Computed properties of Al3Rh3Ni2PdZn3 (Imm2)

Al3Rh3Ni2PdZn3 was built from MgRhPdZn (F-43m) by replacing Mg by Cd, then replacing Cd by Al, then replacing 66.7% of the Pd by Ni in an ordered pattern.

How was it computed?
The geometry is from PBEsol (420 eV cutoff) under symmetry constraints. Values from the hybrid HSE06, the machine-learned potential MACE-MPA-0 and r2SCAN follow a separate relaxation.

Computing times, on virtual CPUs of a shared AMD EPYC server
Method | k-points | One run
PBEsol | 10×10×10 | 3.6 min on 1 CPU
r2SCAN | 10×10×10 | 1.9 min on 2 CPUs
HSE06 | 10×10×10 | 2.2 min on 16 CPUs
MACE-MPA-0 | n/a | under 1 s on 1 CPU
One run is the wall time to compute the 12-atom cell from scratch, at fixed geometry with those k-points, plus any analysis of its bands, orbitals and charges, which differs between methods.

The properties listed below are for a state with no moment on Ni. HSE06 tends to make a metal's bands too wide and its moments too large, so a GGA is often nearer to measurement. The density of states is a broadened average over interpolated bands, and can be 20% or more from the value at the Fermi level itself. The k-mesh alone changes the proportions of a cell here by 1.2%, so axial ratios and single lattice constants are uncertain by about that much.

Where are the atoms?
Orthorhombic, Imm2 (No. 44), with a = 4.177 Å, b = 12.530 Å, c = 5.857 Å
Al 2a (0, 0, 0.991), 4d (0, 0.3302, 0.004)
Zn 4d (0, 0.3298, 0.495), 2a (0, 0, 0.511)
Rh 2b (0, 1/2, 0.251), 4d (0, 0.1651, 0.249)
Ni 4d (0, 0.1676, 0.750)
Pd 2b (1/2, 0, 0.250)

What does the calculation predict?
Property | Method and value
Formation energy (eV/atom) | PBEsol gives −0.660, HSE06 gives −0.810, MACE-MPA-0 gives −0.667, r2SCAN gives −0.694
Volume per atom (Å³) | PBEsol gives 12.77, HSE06 gives 12.93, MACE-MPA-0 gives 13.34, r2SCAN gives 12.89
Density of states within 0.4 eV of E_F (states/eV per atom) | PBEsol gives 0.40, HSE06 gives 0.25, r2SCAN gives 0.34

It has no band gap in PBEsol. It has none in HSE06 either.

What is known of its stability?
At 0 K, PBEsol finds it unstable against strain, though r2SCAN finds no imaginary vibration at the zone centre.